Relaxed structures: PbSe

In PbSe, every Pb atom was replaced by Ge or Sn. Each began in the structure of PbSe, and the atoms and the lattice relaxed within its symmetry.

PbSe (Pm-3m), unstable to distortion according to a learned potential, relaxed in WC (GPAW):
{"group": "Pm-3m", "cell": {"a": 3.702}, "sites": [["Pb", "1a", 0, 0, 0], ["Se", "1b", 0.5, 0.5, 0.5]]}

PbSe (Pm-3m), unstable to distortion according to a learned potential, relaxed in rSCAN (VASP):
{"group": "Pm-3m", "cell": {"a": 3.752}, "sites": [["Pb", "1a", 0, 0, 0], ["Se", "1b", 0.5, 0.5, 0.5]]}

PbSe (Pm-3m), unstable to distortion according to a learned potential, relaxed in SCAN+rVV10 (VASP):
{"group": "Pm-3m", "cell": {"a": 3.74}, "sites": [["Pb", "1a", 0, 0, 0], ["Se", "1b", 0.5, 0.5, 0.5]]}

GeSe (Pm-3m), unstable to distortion according to a learned potential, relaxed in r2SCAN (our DFT code):
{"group": "Pm-3m", "cell": {"a": 3.46}, "sites": [["Ge", "1a", 0, 0, 0], ["Se", "1b", 0.5, 0.5, 0.5]]}

GeSe (Pm-3m), unstable to distortion according to a learned potential, relaxed in PBEsol (our DFT code):
{"group": "Pm-3m", "cell": {"a": 3.398}, "sites": [["Ge", "1a", 0, 0, 0], ["Se", "1b", 0.5, 0.5, 0.5]]}

GeSe (Pm-3m), unstable to distortion according to a learned potential, relaxed in WC (GPAW):
{"group": "Pm-3m", "cell": {"a": 3.404}, "sites": [["Ge", "1a", 0, 0, 0], ["Se", "1b", 0.5, 0.5, 0.5]]}

GeSe (Pm-3m), unstable to distortion according to a learned potential, relaxed in rSCAN (VASP):
{"group": "Pm-3m", "cell": {"a": 3.458}, "sites": [["Ge", "1a", 0, 0, 0], ["Se", "1b", 0.5, 0.5, 0.5]]}

GeSe (Pm-3m), unstable to distortion according to a learned potential, relaxed in SCAN+rVV10 (VASP):
{"group": "Pm-3m", "cell": {"a": 3.432}, "sites": [["Ge", "1a", 0, 0, 0], ["Se", "1b", 0.5, 0.5, 0.5]]}

GeSe (Pm-3m), unstable to distortion according to a learned potential, relaxed in HSE06 (our DFT code):
{"group": "Pm-3m", "cell": {"a": 3.433}, "sites": [["Ge", "1a", 0, 0, 0], ["Se", "1b", 0.5, 0.5, 0.5]]}

SnSe (Pm-3m), unstable to distortion according to a learned potential, relaxed in r2SCAN (our DFT code):
{"group": "Pm-3m", "cell": {"a": 3.669}, "sites": [["Se", "1b", 0.5, 0.5, 0.5], ["Sn", "1a", 0, 0, 0]]}

SnSe (Pm-3m), unstable to distortion according to a learned potential, relaxed in WC (GPAW):
{"group": "Pm-3m", "cell": {"a": 3.605}, "sites": [["Se", "1b", 0.5, 0.5, 0.5], ["Sn", "1a", 0, 0, 0]]}

SnSe (Pm-3m), unstable to distortion according to a learned potential, relaxed in rSCAN (VASP):
{"group": "Pm-3m", "cell": {"a": 3.659}, "sites": [["Se", "1b", 0.5, 0.5, 0.5], ["Sn", "1a", 0, 0, 0]]}

SnSe (Pm-3m), unstable to distortion according to a learned potential, relaxed in SCAN+rVV10 (VASP):
{"group": "Pm-3m", "cell": {"a": 3.655}, "sites": [["Se", "1b", 0.5, 0.5, 0.5], ["Sn", "1a", 0, 0, 0]]}

SnSe (Pm-3m), unstable to distortion according to a learned potential, relaxed in HSE06 (our DFT code):
{"group": "Pm-3m", "cell": {"a": 3.634}, "sites": [["Se", "1b", 0.5, 0.5, 0.5], ["Sn", "1a", 0, 0, 0]]}

SnSe (Pm-3m), held on the lattice of PbSe, relaxed in r2SCAN (our DFT code):
{"group": "Pm-3m", "cell": {"a": 3.767}, "sites": [["Se", "1b", 0.5, 0.5, 0.5], ["Sn", "1a", 0, 0, 0]]}

SnSe (Pm-3m), held on the lattice of PbSe, relaxed in PBEsol (our DFT code):
{"group": "Pm-3m", "cell": {"a": 3.701}, "sites": [["Se", "1b", 0.5, 0.5, 0.5], ["Sn", "1a", 0, 0, 0]]}

SnSe (Pm-3m), held on the lattice of PbSe, relaxed in WC (GPAW):
{"group": "Pm-3m", "cell": {"a": 3.702}, "sites": [["Se", "1b", 0.5, 0.5, 0.5], ["Sn", "1a", 0, 0, 0]]}

SnSe (Pm-3m), held on the lattice of PbSe, relaxed in rSCAN (VASP):
{"group": "Pm-3m", "cell": {"a": 3.752}, "sites": [["Se", "1b", 0.5, 0.5, 0.5], ["Sn", "1a", 0, 0, 0]]}

SnSe (Pm-3m), held on the lattice of PbSe, relaxed in SCAN+rVV10 (VASP):
{"group": "Pm-3m", "cell": {"a": 3.74}, "sites": [["Se", "1b", 0.5, 0.5, 0.5], ["Sn", "1a", 0, 0, 0]]}

SnSe (Pm-3m), held on the lattice of PbSe, relaxed in HSE06 (our DFT code):
{"group": "Pm-3m", "cell": {"a": 3.752}, "sites": [["Se", "1b", 0.5, 0.5, 0.5], ["Sn", "1a", 0, 0, 0]]}
